Relaxed structures: Pd8SbTe2

Films of Pd8SbTe2 with (100) faces were cut to different thicknesses. Each has the bulk's composition, and bare surfaces. Indices refer to the conventional cell of the ordered crystal (C2/m). The in-plane lattice was held at the bulk's, and all atoms relaxed.

Pd8SbTe2 (C2/m), relaxed in PBEsol (VASP):
{"group": "C2/m", "cell": {"a": 14.929, "b": 4.102, "c": 6.255, "beta": 107.38}, "sites": [["Pd", "4i", 0.037, 0.5, 0.7421], ["Pd", "4i", 0.0863, 0, 0.4471], ["Pd", "4i", 0.1439, 0.5, 0.1988], ["Pd", "4i", 0.1777, 0, 0.9229], ["Sb", "2a", 0, 0, 0], ["Te", "4i", 0.1982, 0.5, 0.6573]]}

The (100) surface of Pd8SbTe2 (C2/m), 7.1 Å film, relaxed in r2SCAN (VASP):
11
Lattice="4.1709 0 0 0 6.2647 0 0 0 18.6482" pbc="T T F"
Te 0 5.429 6.472
Pd 2.085 0.954 6.976
Pd 0 2.796 7.412
Pd 2.085 4.597 8.022
Pd 0 0.367 8.802
Sb 2.085 2.234 9.324
Pd 0 4.101 9.846
Pd 2.085 6.135 10.626
Pd 0 1.672 11.236
Pd 2.085 3.514 11.673
Te 0 5.303 12.176

The (100) surface of Pd8SbTe2 (C2/m), 7.1 Å film, relaxed in PBEsol (VASP):
11
Lattice="4.1023 0 0 0 6.255 0 0 0 18.6482" pbc="T T F"
Te 0 5.406 6.488
Pd 2.051 0.939 6.977
Pd 0 2.784 7.437
Pd 2.051 4.604 8.043
Pd 0 0.352 8.8
Sb 2.051 2.23 9.324
Pd 0 4.108 9.848
Pd 2.051 6.111 10.605
Pd 0 1.677 11.211
Pd 2.051 3.521 11.671
Te 0 5.31 12.161

The (100) surface of Pd8SbTe2 (C2/m), 14.2 Å film, relaxed in r2SCAN (VASP):
22
Lattice="4.1709 0 0 0 6.2647 0 0 0 25.7713" pbc="T T F"
Te 0 5.352 6.376
Pd 2.085 0.857 6.879
Pd 0 2.715 7.301
Pd 2.085 4.501 7.926
Pd 0 0.301 8.709
Sb 2.085 2.155 9.241
Pd 0 3.962 9.78
Pd 2.085 5.991 10.447
Pd 0 1.571 11.231
Pd 2.085 3.436 11.84
Te 0 5.228 12.044
Te 2.085 1.473 13.727
Pd 0 3.265 13.932
Pd 2.085 5.131 14.54
Pd 0 0.711 15.325
Pd 2.085 2.739 15.992
Sb 0 4.547 16.53
Pd 2.085 0.135 17.063
Pd 0 2.201 17.845
Pd 2.085 3.987 18.47
Pd 0 5.845 18.893
Te 2.085 1.349 19.395

The (100) surface of Pd8SbTe2 (C2/m), 14.2 Å film, relaxed in PBEsol (VASP):
22
Lattice="4.1023 0 0 0 6.255 0 0 0 25.7713" pbc="T T F"
Te 0 5.377 6.486
Pd 2.051 0.89 6.965
Pd 0 2.756 7.413
Pd 2.051 4.57 8.047
Pd 0 0.346 8.803
Sb 2.051 2.21 9.312
Pd 0 4.031 9.872
Pd 2.051 6.048 10.539
Pd 0 1.624 11.318
Pd 2.051 3.495 11.869
Te 0 5.266 12.151
Te 2.051 1.425 13.62
Pd 0 3.196 13.902
Pd 2.051 5.067 14.453
Pd 0 0.643 15.232
Pd 2.051 2.66 15.899
Sb 0 4.481 16.459
Pd 2.051 0.09 16.969
Pd 0 2.121 17.724
Pd 2.051 3.935 18.358
Pd 0 5.801 18.807
Te 2.051 1.314 19.285

The (100) surface of Pd8SbTe2 (C2/m), 21.4 Å film, relaxed in r2SCAN (VASP):
33
Lattice="4.1709 0 0 0 6.2647 0 0 0 32.8944" pbc="T T F"
Te 0 5.299 6.293
Pd 2.085 0.801 6.801
Pd 0 2.658 7.221
Pd 2.085 4.447 7.849
Pd 0 0.246 8.633
Sb 2.085 2.098 9.161
Pd 0 3.902 9.7
Pd 2.085 5.939 10.378
Pd 0 1.513 11.162
Pd 2.085 3.373 11.745
Te 0 5.167 11.968
Te 2.085 1.426 13.646
Pd 0 3.194 13.851
Pd 2.085 5.068 14.386
Pd 0 0.615 15.209
Pd 2.085 2.708 15.918
Sb 0 4.468 16.447
Pd 2.085 6.227 16.976
Pd 0 2.056 17.685
Pd 2.085 3.867 18.508
Pd 0 5.741 19.043
Te 2.085 1.244 19.249
Te 0 3.768 20.926
Pd 2.085 5.562 21.149
Pd 0 1.158 21.732
Pd 2.085 2.996 22.517
Pd 0 5.033 23.194
Sb 2.085 0.572 23.733
Pd 0 2.424 24.261
Pd 2.085 4.488 25.045
Pd 0 0.013 25.673
Pd 2.085 1.87 26.093
Te 0 3.636 26.601

The (100) surface of Pd8SbTe2 (C2/m), 21.4 Å film, relaxed in PBEsol (VASP):
33
Lattice="4.1023 0 0 0 6.255 0 0 0 32.8944" pbc="T T F"
Te 0 5.384 6.476
Pd 2.051 0.896 6.962
Pd 0 2.76 7.406
Pd 2.051 4.576 8.042
Pd 0 0.35 8.801
Sb 2.051 2.214 9.308
Pd 0 4.03 9.866
Pd 2.051 6.055 10.542
Pd 0 1.625 11.326
Pd 2.051 3.494 11.853
Te 0 5.266 12.147
Te 2.051 1.432 13.624
Pd 0 3.185 13.897
Pd 2.051 5.061 14.411
Pd 0 0.621 15.217
Pd 2.051 2.679 15.916
Sb 0 4.461 16.447
Pd 2.051 6.243 16.978
Pd 0 2.046 17.677
Pd 2.051 3.861 18.484
Pd 0 5.736 18.997
Te 2.051 1.234 19.271
Te 0 3.655 20.747
Pd 2.051 5.427 21.041
Pd 0 1.041 21.569
Pd 2.051 2.866 22.352
Pd 0 4.892 23.028
Sb 2.051 0.452 23.586
Pd 0 2.316 24.093
Pd 2.051 4.345 24.852
Pd 0 6.161 25.489
Pd 2.051 1.771 25.933
Te 0 3.537 26.418
